Relaxed structures: WAg

In WAg, every Ag atom was replaced by Al, Cu, Ir or Pt. Each began in the structure of WAg, and the atoms and the lattice relaxed within its symmetry.

WAg (Cmme), relaxed in LDA (Quantum ESPRESSO):
{"group": "Cmme", "cell": {"a": 3.119, "b": 4.394, "c": 9.19}, "sites": [["Ag", "4g", 0, 0.25, 0.6261], ["W", "4g", 0, 0.25, 0.1187]]}

WAl (Cmme), unstable to distortion according to a learned potential, relaxed in LDA (Quantum ESPRESSO):
{"group": "Cmme", "cell": {"a": 3.169, "b": 4.386, "c": 8.761}, "sites": [["Al", "4g", 0, 0.25, 0.6323], ["W", "4g", 0, 0.25, 0.1251]]}

WCu (Cmme), relaxed in LDA (Quantum ESPRESSO) (doubtful):
{"group": "Cmme", "cell": {"a": 3.258, "b": 4.103, "c": 7.995}, "sites": [["Cu", "4g", 0, 0.25, 0.611], ["W", "4g", 0, 0.25, 0.1399]]}

WIr (P4/nmm), relaxed in LDA (Quantum ESPRESSO):
{"group": "P4/nmm", "origin": 2, "cell": {"a": 2.73, "c": 7.869}, "sites": [["Ir", "2c", 0.25, 0.25, 0.3726], ["W", "2c", 0.25, 0.25, 0.8635]]}

WCu (Cmme), held on the lattice of WAg, relaxed in LDA (Quantum ESPRESSO):
{"group": "Cmme", "cell": {"a": 3.119, "b": 4.394, "c": 9.19}, "sites": [["Cu", "4g", 0, 0.25, 0.6289], ["W", "4g", 0, 0.25, 0.1261]]}
